Computed properties of Ti3PdAl2 (Cmmm)

The starting structure is a calculated one from the Alexandria database (agm003416038).

r2SCAN: meta-GGA DFT (our DFT code), gave the structure
HSE06: hybrid DFT (our DFT code), at the r2SCAN geometry
PBEsol: plane-wave DFT (our DFT code), relaxed for itself
SevenNet-0: machine-learned potential, relaxed for itself

Computing times, on virtual CPUs of a shared AMD EPYC server
Method | k-points | One run
r2SCAN (our DFT code) | 11×11×9 | 57 s on 1 CPU
r2SCAN (VASP) | 11×11×9 | not given
PBEsol (our DFT code) | 11×11×9 | 34 s on 1 CPU
r2SCAN (our DFT code, second run) | 11×11×9 | 1.7 min on 1 CPU
HLE17 (VASP) | 11×11×9 | not given
HSE06 (our DFT code) | 10×10×9 | 42 s on 8 CPUs
SevenNet-0 | n/a | under 1 s on 1 CPU
One run is the wall time to compute the 6-atom cell from scratch, at fixed geometry with those k-points, plus any analysis of its bands, orbitals and charges, which differs between methods.

HSE06 tends to make a metal's bands too wide and its moments too large, so a GGA is often nearer to measurement. The density of states is a broadened average over interpolated bands, and can be 20% or more from the value at the Fermi level itself.

Property | Method and value
Formation energy (eV/atom) | r2SCAN gives −0.501, PBEsol gives −0.493, SevenNet-0 gives −0.529
Volume per atom (Å³) | r2SCAN gives 15.71, PBEsol gives 15.40, SevenNet-0 gives 16.04
Bulk modulus (GPa) | PBEsol gives 136, SevenNet-0 gives 141
Density of states at E_F (states/eV per atom) | r2SCAN gives 0.86, HSE06 gives 0.68, PBEsol gives 0.89
Shear modulus (GPa) | PBEsol gives 54, SevenNet-0 gives 22
Debye temperature from elasticity (K) | PBEsol gives 423, SevenNet-0 gives 277
Highest phonon at Γ (cm⁻¹) | PBEsol gives 343, SevenNet-0 gives 276

It has no band gap in r2SCAN, and the states at the Fermi level are mainly Ti d. It has none in HSE06 either. The force field EAM disagrees on the bulk modulus, giving 95 GPa.

At 0 K, PBEsol finds no imaginary vibration at the zone centre.

The crystal is orthorhombic (Cmmm). Its primitive cell in extended XYZ format, in Å:
6
Lattice="1.9073 -5.9181 0 1.9073 5.9181 0 0 0 4.1746" pbc="T T T"
Al 1.907 -4.024 2.087
Al 1.907 4.024 2.087
Ti 0 0 0
Ti 1.907 -2.002 0
Ti 1.907 2.002 0
Pd 1.907 0 2.087